Orthorhombic KHfF5 from first principles

This crystal was built from KZrF5 (Immm) by replacing Zr by Hf.

r2SCAN: meta-GGA DFT (our DFT code), gave the structure
HSE06: hybrid DFT (VASP), at the r2SCAN geometry
PBEsol: plane-wave DFT (VASP), relaxed for itself
SevenNet-0: machine-learned potential, relaxed for itself

Computing times, on virtual CPUs of a shared AMD EPYC server
Method | k-points | One run
r2SCAN (our DFT code) | 7×7×7 | 45 s on 1 CPU
PBEsol (VASP) | 7×7×7 | not given
r2SCAN+D3(BJ)-ATM (our DFT code) | 7×7×7 | 32 s on 1 CPU
HSE06 (VASP) | 4×4×4 | not given
HSEsol (VASP) | 4×4×4 | not given
HSE06+BSE (VASP) | 5×5×5 | not given
SevenNet-0 | n/a | under 1 s on 1 CPU
One run is the wall time to compute the 7-atom cell from scratch, at fixed geometry with those k-points, plus any analysis of its bands, orbitals and charges, which differs between methods. The time of a method with +BSE in its name includes its semilocal bands and screening, but not the run whose gap it borrows.

The crystal is orthorhombic, Immm (No. 71), with a = 4.144 Å, b = 7.435 Å, c = 9.095 Å. Its sites are F 2d (0, 1/2, 0), 4h (1/2, 0.233, 0), 4i (0, 0, 0.284); K 2a (0, 0, 0); Hf 2c (0, 0, 1/2). K has 6 F at 2.58 to 2.70 Å; Hf has 6 F at 1.96 to 2.07 Å.

Property | Method and value
Band gap (eV) | r2SCAN gives 7.53, HSE06 gives 8.97, PBEsol gives 6.80
Formation energy (eV/atom) | r2SCAN gives −3.787, PBEsol gives −3.586, SevenNet-0 gives −3.563
Volume per atom (Å³) | r2SCAN gives 20.02, PBEsol gives 19.81, SevenNet-0 gives 20.47
Mean static permittivity | r2SCAN gives 7.6, PBEsol gives 7.4
Bulk modulus (GPa) | PBEsol gives 31
Long-wavelength refractive index | r2SCAN gives 1.36, PBEsol gives 1.38
Shear modulus (GPa) | PBEsol gives 13
Debye temperature from elasticity (K) | PBEsol gives 228
Highest TO phonon at Γ (cm⁻¹) | r2SCAN gives 611, PBEsol gives 613, SevenNet-0 gives 576

In r2SCAN the gap is direct; the valence edge is mainly F p; the conduction edge is mainly Hf d. Excitons were added by the Bethe-Salpeter equation (HSE06+BSE, in VASP), on PBEsol bands moved rigidly to the gap of HSE06. In tests, such excitons' binding energies lay up to 35% above those of published calculations. The ions are held still. In a polar crystal their screening weakens the real binding, at times severalfold if it is well under 1 eV. The equation's k-mesh and limited bands can put its refractive index 5% off, or 10% near the absorption edge. HSE06's gap is often 1 to 3 eV too narrow in a wide-gap crystal, and about 1 eV in a thin film, which puts the excitons too low by as much, and an index up to 15% too high. In HSE06+BSE, the lowest direct exciton's binding energy is 3.63 eV, the lowest bright exciton's energy is 6.54 eV and the mean refractive index at 589 nm is 1.44. The binding energy counts from the smallest direct gap, and that exciton is dark or weak.

At 0 K, r2SCAN finds no imaginary vibration at the zone centre, though local-orbital LDA in the program SIESTA finds it unstable, with imaginary vibration at the zone centre (down to 34i cm⁻¹).